Relaxed structures: InGaAlSb3

One point defect at a time was put into InGaAlSb3: Al vacancy; Sb vacancy (next to 3 Ga and 1 In). The perfect cell has 24 atoms. Its lattice was held, and the atoms relaxed.

InGaAlSb3 (P3m1), relaxed in PBE+D4 (CP2K):
{"group": "P3m1", "cell": {"a": 4.45, "c": 10.905}, "sites": [["Al", "1c", "2/3", "1/3", 0.3271], ["Ga", "1b", "1/3", "2/3", 0.004], ["In", "1a", 0, 0, 0.6696], ["Sb", "1a", 0, 0, 0.9282], ["Sb", "1b", "1/3", "2/3", 0.2501], ["Sb", "1c", "2/3", "1/3", 0.571]]}

A neutral Al vacancy in InGaAlSb3 (P3m1), 24-atom cell, relaxed in r2SCAN (VASP):
{"group": "P3m1", "cell": {"a": 8.896, "c": 10.908}, "sites": [["Al", "3d", 0.0047, 0.5024, 0.6529], ["Ga", "1b", "1/3", "2/3", 0.9943], ["Ga", "3d", 0.3297, 0.1648, 0.9872], ["In", "1c", "2/3", "1/3", 0.3332], ["In", "3d", 0.1331, 0.2662, 0.3354], ["Sb", "1a", 0, 0, 0.6162], ["Sb", "1b", "1/3", "2/3", 0.744], ["Sb", "1c", "2/3", "1/3", 0.0627], ["Sb", "3d", 0.0141, 0.507, 0.4081], ["Sb", "3d", 0.165, 0.3299, 0.0692], ["Sb", "3d", 0.3402, 0.1701, 0.7395]]}

A neutral Al vacancy in InGaAlSb3 (P3m1), 24-atom cell, relaxed in PBE (VASP):
{"group": "P3m1", "cell": {"a": 8.998, "c": 11.031}, "sites": [["Al", "3d", 0.0044, 0.5022, 0.6525], ["Ga", "1b", "1/3", "2/3", 0.9946], ["Ga", "3d", 0.3294, 0.1647, 0.9873], ["In", "1c", "2/3", "1/3", 0.335], ["In", "3d", 0.1325, 0.265, 0.3371], ["Sb", "1a", 0, 0, 0.6152], ["Sb", "1b", "1/3", "2/3", 0.7429], ["Sb", "1c", "2/3", "1/3", 0.0624], ["Sb", "3d", 0.0152, 0.5076, 0.4081], ["Sb", "3d", 0.1648, 0.3296, 0.0694], ["Sb", "3d", 0.3402, 0.1701, 0.7381]]}

A neutral Al vacancy in InGaAlSb3 (P3m1), 24-atom cell, relaxed in PBE+D4 (CP2K):
{"group": "P3m1", "cell": {"a": 8.9, "c": 10.905}, "sites": [["Al", "3d", 0.0042, 0.5021, 0.6526], ["Ga", "1b", "1/3", "2/3", 0.9976], ["Ga", "3d", 0.3289, 0.1645, 0.9856], ["In", "1c", "2/3", "1/3", 0.3371], ["In", "3d", 0.1283, 0.2566, 0.3413], ["Sb", "1a", 0, 0, 0.6015], ["Sb", "1b", "1/3", "2/3", 0.7446], ["Sb", "1c", "2/3", "1/3", 0.0624], ["Sb", "3d", 0.0188, 0.5094, 0.4066], ["Sb", "3d", 0.1645, 0.329, 0.0726], ["Sb", "3d", 0.3384, 0.1692, 0.736]]}

A neutral Sb vacancy (next to 3 Ga and 1 In) in InGaAlSb3 (P3m1), 24-atom cell, relaxed in r2SCAN (VASP):
{"group": "P3m1", "cell": {"a": 8.896, "c": 10.908}, "sites": [["Al", "1b", "1/3", "2/3", 0.6809], ["Al", "3d", 0.3263, 0.1632, 0.6681], ["Ga", "1c", "2/3", "1/3", 0.9879], ["Ga", "3d", 0.1715, 0.343, 0.0093], ["In", "1a", 0, 0, 0.2225], ["In", "3d", 0.5068, 0.0135, 0.3475], ["Sb", "1b", "1/3", "2/3", 0.4315], ["Sb", "1c", "2/3", "1/3", 0.7389], ["Sb", "3d", 0.165, 0.3299, 0.7605], ["Sb", "3d", 0.2946, 0.1473, 0.4198], ["Sb", "3d", 0.5036, 0.0072, 0.0835]]}

A neutral Sb vacancy (next to 3 Ga and 1 In) in InGaAlSb3 (P3m1), 24-atom cell, relaxed in PBE (VASP):
{"group": "P3m1", "cell": {"a": 8.998, "c": 11.031}, "sites": [["Al", "1b", "1/3", "2/3", 0.6776], ["Al", "3d", 0.3274, 0.1637, 0.6685], ["Ga", "1c", "2/3", "1/3", 0.9884], ["Ga", "3d", 0.1746, 0.3492, 0.0063], ["In", "1a", 0, 0, 0.2227], ["In", "3d", 0.5077, 0.0154, 0.3502], ["Sb", "1b", "1/3", "2/3", 0.4295], ["Sb", "1c", "2/3", "1/3", 0.7396], ["Sb", "3d", 0.1656, 0.3312, 0.758], ["Sb", "3d", 0.2925, 0.1462, 0.4217], ["Sb", "3d", 0.5039, 0.0078, 0.0852]]}
